Computed properties of HfZr2WBr12 (R-3m)

HfZr2WBr12 was built from HfZr2WCl12 (R-3m; itself made from ZrVF6 by substitution) by replacing Cl by Br.

How was it computed?
The geometry is from LDA (420 eV cutoff) under symmetry constraints. Values from the machine-learned potential PET-MAD-S 1.6 follow a separate relaxation.

Computing times, on virtual CPUs of a shared Intel Xeon (Granite Rapids) server
Method | k-points | One run
LDA | 5×5×5 | 3.4 min on 1 CPU
HSE06 | 3×3×3 | 8.5 min on 4 CPUs
PET-MAD-S 1.6 | n/a | under 1 s on 1 CPU
One run is the wall time to compute the 16-atom cell from scratch, at fixed geometry with those k-points, plus any analysis of its bands, orbitals and charges, which differs between methods.

A machine-learned potential finds that this structure, once disturbed, distorts and gains at least 84 meV per atom. The formation energy's elemental references include the Br2 molecule.

Where are the atoms?
The crystal is trigonal (R-3m). Its primitive cell in POSCAR format:
HfZr2WBr12
1.0
3.6304 6.2881 0
-3.6304 6.2881 0
0 -4.192 11.8218
Br Zr Hf W
12 2 1 1
Direct
0.8789 0.8789 0.1217
0.364 0.8789 0.1217
0.1211 0.1211 0.8783
0.8789 0.364 0.1217
0.1211 0.636 0.8783
0.636 0.1211 0.8783
0.3748 0.3748 0.6252
0.8756 0.3748 0.6252
0.6252 0.6252 0.3748
0.3748 0.8756 0.6252
0.6252 0.1244 0.3748
0.1244 0.6252 0.3748
0.2553 0.2553 0.7658
0.7447 0.7447 0.2342
0.5 0.5 0.5
0 0 0

Hf has 6 Br at 2.57 Å; Zr has 6 Br at 2.54 to 2.67 Å; W has 6 Br at 2.49 Å.

What does the calculation predict?
Method | Formation energy (eV/atom) | Volume per atom (Å³)
LDA | −1.174 | 33.73
PET-MAD-S 1.6 | −1.133 | 35.90

It has no band gap in LDA.

What is known of its stability?
At 0 K, PET-MAD-S 1.6 finds it unstable, with imaginary vibration at the zone centre (down to 45i cm⁻¹).